Relaxed structures: SnHgS2

In SnHgS2, every Hg atom was replaced by Zn or Cd. Each began in the structure of SnHgS2, and the atoms and the lattice relaxed within its symmetry.

SnHgS2 (P-3m1), relaxed in PBEsol (VASP):
{"group": "P-3m1", "cell": {"a": 3.625, "c": 8.842}, "sites": [["Hg", "1a", 0, 0, 0], ["S", "2d", "1/3", "2/3", 0.3314], ["Sn", "1b", 0, 0, 0.5]]}

SnHgS2 (P-3m1), relaxed in WC (GPAW):
{"group": "P-3m1", "cell": {"a": 3.624, "c": 8.754}, "sites": [["Hg", "1a", 0, 0, 0], ["S", "2d", "1/3", "2/3", 0.3294], ["Sn", "1b", 0, 0, 0.5]]}

SnHgS2 (P-3m1), relaxed in B1WC (VASP):
{"group": "P-3m1", "cell": {"a": 3.61, "c": 8.963}, "sites": [["Hg", "1a", 0, 0, 0], ["S", "2d", "1/3", "2/3", 0.3359], ["Sn", "1b", 0, 0, 0.5]]}

SnZnS2 (P-3m1), unstable to distortion according to a learned potential, relaxed in WC (GPAW):
{"group": "P-3m1", "cell": {"a": 3.728, "c": 6.553}, "sites": [["S", "2d", "1/3", "2/3", 0.2084], ["Sn", "1b", 0, 0, 0.5], ["Zn", "1a", 0, 0, 0]]}

SnZnS2 (P-3m1), unstable to distortion according to a learned potential, relaxed in r2SCAN (VASP):
{"group": "P-3m1", "cell": {"a": 3.77, "c": 6.615}, "sites": [["S", "2d", "1/3", "2/3", 0.2092], ["Sn", "1b", 0, 0, 0.5], ["Zn", "1a", 0, 0, 0]]}

SnCdS2 (P-3m1), unstable to distortion according to a learned potential, relaxed in WC (GPAW):
{"group": "P-3m1", "cell": {"a": 3.89, "c": 6.729}, "sites": [["Cd", "1a", 0, 0, 0], ["S", "2d", "1/3", "2/3", 0.2287], ["Sn", "1b", 0, 0, 0.5]]}

SnCdS2 (P-3m1), unstable to distortion according to a learned potential, relaxed in B1WC (VASP):
{"group": "P-3m1", "cell": {"a": 3.888, "c": 6.735}, "sites": [["Cd", "1a", 0, 0, 0], ["S", "2d", "1/3", "2/3", 0.2293], ["Sn", "1b", 0, 0, 0.5]]}

SnCdS2 (P-3m1), held on the lattice of SnHgS2, relaxed in PBEsol (VASP):
{"group": "P-3m1", "cell": {"a": 3.625, "c": 8.841}, "sites": [["Cd", "1a", 0, 0, 0], ["S", "2d", "1/3", "2/3", 0.3286], ["Sn", "1b", 0, 0, 0.5]]}

SnCdS2 (P-3m1), held on the lattice of SnHgS2, relaxed in WC (GPAW):
{"group": "P-3m1", "cell": {"a": 3.624, "c": 8.754}, "sites": [["Cd", "1a", 0, 0, 0], ["S", "2d", "1/3", "2/3", 0.3264], ["Sn", "1b", 0, 0, 0.5]]}
